Cu2MgSiO4 (P4mm)

This crystal was built from Cu2ZnSnO4 (P4mm; itself made from SnO by substitution) by replacing Zn by Mg, then replacing Sn by Si.

How was it computed?
rev-vdW-DF2: plane-wave DFT (VASP), gave the structure

Computing times, on virtual CPUs of a shared server
Method | k-points | One run
rev-vdW-DF2 (VASP) | 10×10×5 | 3.1 min on 4 CPUs
MS2 (VASP) | 10×10×5 | 11 min on 4 CPUs
One run is the wall time to compute the 8-atom cell from scratch, at fixed geometry with those k-points, plus any analysis of its bands, orbitals and charges, which differs between methods.

An atom moved by 1.0 Å as the cell relaxed, so its bonds may not be those that it was built with. A machine-learned potential finds that this structure, once disturbed, distorts and gains at least 214 meV per atom. The density of states is a broadened average over interpolated bands, and can be 20% or more from the value at the Fermi level itself. rev-vdW-DF2 often misses the gap of magnetic compounds like this one. The spins were started parallel, and another order may lie lower.

What does the calculation predict?
Method | Formation energy (eV/atom) | Spin moment per atom (μB) | Volume per atom (Å³) | Density of states at E_F (states/eV per atom)
rev-vdW-DF2 | −1.234 | 0.04 | 13.37 | 0.26

It has no band gap in rev-vdW-DF2, and the states at the Fermi level are mainly Cu d and O p. With 14×14×7 k-points in place of 10×10×5, rev-vdW-DF2 gives a spin moment per atom of 0.00 μB.

Where are the atoms?
The crystal is tetragonal, P4mm (No. 99), with a = 3.750 Å, c = 7.608 Å. Its sites are O 2c (0, 1/2, 0.020), 2c (0, 1/2, 0.481); Cu 1b (1/2, 1/2, 0.414), 1b (1/2, 1/2, 0.064); Mg 1a (0, 0, 0.940); Si 1a (0, 0, 0.580).